Relaxed structures: Y3Pt12Sn

One point defect at a time was put into Y3Pt12Sn: Sn interstitial; O interstitial. The perfect cell has 32 atoms. Its lattice was held, and the atoms relaxed.

Y3Pt12Sn (P4/mmm), relaxed in r2SCAN:
{"group": "P4/mmm", "cell": {"a": 4.084, "c": 16.273}, "sites": [["Pt", "1c", 0.5, 0.5, 0], ["Pt", "1d", 0.5, 0.5, 0.5], ["Pt", "2h", 0.5, 0.5, 0.2538], ["Pt", "4i", 0, 0.5, 0.1262], ["Pt", "4i", 0, 0.5, 0.3796], ["Sn", "1b", 0, 0, 0.5], ["Y", "1a", 0, 0, 0], ["Y", "2g", 0, 0, 0.2511]]}

Y3Pt12Sn (P4/mmm), relaxed in PBEsol:
{"group": "P4/mmm", "cell": {"a": 4.054, "c": 16.154}, "sites": [["Pt", "1c", 0.5, 0.5, 0], ["Pt", "1d", 0.5, 0.5, 0.5], ["Pt", "2h", 0.5, 0.5, 0.2533], ["Pt", "4i", 0, 0.5, 0.126], ["Pt", "4i", 0, 0.5, 0.3786], ["Sn", "1b", 0, 0, 0.5], ["Y", "1a", 0, 0, 0], ["Y", "2g", 0, 0, 0.2507]]}

A neutral Sn interstitial in Y3Pt12Sn (P4/mmm), 32-atom cell, relaxed in r2SCAN:
{"group": "I4mm", "cell": {"a": 5.776, "c": 32.546}, "sites": [["Pt", "2a", 0, 0, 0.0098], ["Pt", "2a", 0, 0, 0.128], ["Pt", "2a", 0, 0, 0.2517], ["Pt", "2a", 0, 0, 0.3428], ["Pt", "2a", 0, 0, 0.5055], ["Pt", "2a", 0, 0, 0.6298], ["Pt", "2a", 0, 0, 0.7446], ["Pt", "2a", 0, 0, 0.8736], ["Pt", "8c", 0.2236, 0.2236, 0.9445], ["Pt", "8c", 0.2298, 0.2298, 0.8051], ["Pt", "8c", 0.2455, 0.2455, 0.1894], ["Pt", "8c", 0.2475, 0.2475, 0.5677], ["Sn", "2a", 0, 0, 0.4161], ["Sn", "4b", 0, 0.5, 0.2461], ["Y", "4b", 0, 0.5, 0.0073], ["Y", "4b", 0, 0.5, 0.1278], ["Y", "4b", 0, 0.5, 0.3726]]}

A neutral Sn interstitial in Y3Pt12Sn (P4/mmm), 32-atom cell, relaxed in PBEsol:
{"group": "I4mm", "cell": {"a": 5.734, "c": 32.309}, "sites": [["Pt", "2a", 0, 0, 0.0099], ["Pt", "2a", 0, 0, 0.1278], ["Pt", "2a", 0, 0, 0.2515], ["Pt", "2a", 0, 0, 0.3425], ["Pt", "2a", 0, 0, 0.5055], ["Pt", "2a", 0, 0, 0.6295], ["Pt", "2a", 0, 0, 0.7445], ["Pt", "2a", 0, 0, 0.874], ["Pt", "8c", 0.224, 0.224, 0.9449], ["Pt", "8c", 0.2295, 0.2295, 0.8054], ["Pt", "8c", 0.2457, 0.2457, 0.1889], ["Pt", "8c", 0.2475, 0.2475, 0.5677], ["Sn", "2a", 0, 0, 0.4157], ["Sn", "4b", 0, 0.5, 0.2461], ["Y", "4b", 0, 0.5, 0.0074], ["Y", "4b", 0, 0.5, 0.1275], ["Y", "4b", 0, 0.5, 0.373]]}

A neutral O interstitial in Y3Pt12Sn (P4/mmm), 32-atom cell, relaxed in r2SCAN:
{"group": "I4mm", "cell": {"a": 5.776, "c": 32.546}, "sites": [["O", "2a", 0, 0, 0.9298], ["Pt", "4b", 0, 0.5, 0.1202], ["Pt", "4b", 0, 0.5, 0.2415], ["Pt", "4b", 0, 0.5, 0.3635], ["Pt", "4b", 0, 0.5, 0.4943], ["Pt", "8c", 0.2333, 0.2333, 0.4293], ["Pt", "8c", 0.2495, 0.2495, 0.5576], ["Pt", "8c", 0.25, 0.25, 0.3007], ["Pt", "8c", 0.25, 0.25, 0.1822], ["Sn", "2a", 0, 0, 0.2411], ["Sn", "2a", 0, 0, 0.7412], ["Y", "2a", 0, 0, 0.119], ["Y", "2a", 0, 0, 0.3632], ["Y", "2a", 0, 0, 0.4959], ["Y", "2a", 0, 0, 0.6193], ["Y", "2a", 0, 0, 0.8626], ["Y", "2a", 0, 0, 0.9971]]}

A neutral O interstitial in Y3Pt12Sn (P4/mmm), 32-atom cell, relaxed in PBEsol:
{"group": "I4mm", "cell": {"a": 5.734, "c": 32.309}, "sites": [["O", "2a", 0, 0, 0.9299], ["Pt", "4b", 0, 0.5, 0.1199], ["Pt", "4b", 0, 0.5, 0.2415], ["Pt", "4b", 0, 0.5, 0.3639], ["Pt", "4b", 0, 0.5, 0.4942], ["Pt", "8c", 0.234, 0.234, 0.4294], ["Pt", "8c", 0.2495, 0.2495, 0.5575], ["Pt", "8c", 0.2499, 0.2499, 0.1817], ["Pt", "8c", 0.2499, 0.2499, 0.3011], ["Sn", "2a", 0, 0, 0.2412], ["Sn", "2a", 0, 0, 0.7412], ["Y", "2a", 0, 0, 0.1187], ["Y", "2a", 0, 0, 0.3635], ["Y", "2a", 0, 0, 0.4959], ["Y", "2a", 0, 0, 0.619], ["Y", "2a", 0, 0, 0.8627], ["Y", "2a", 0, 0, 0.9972]]}
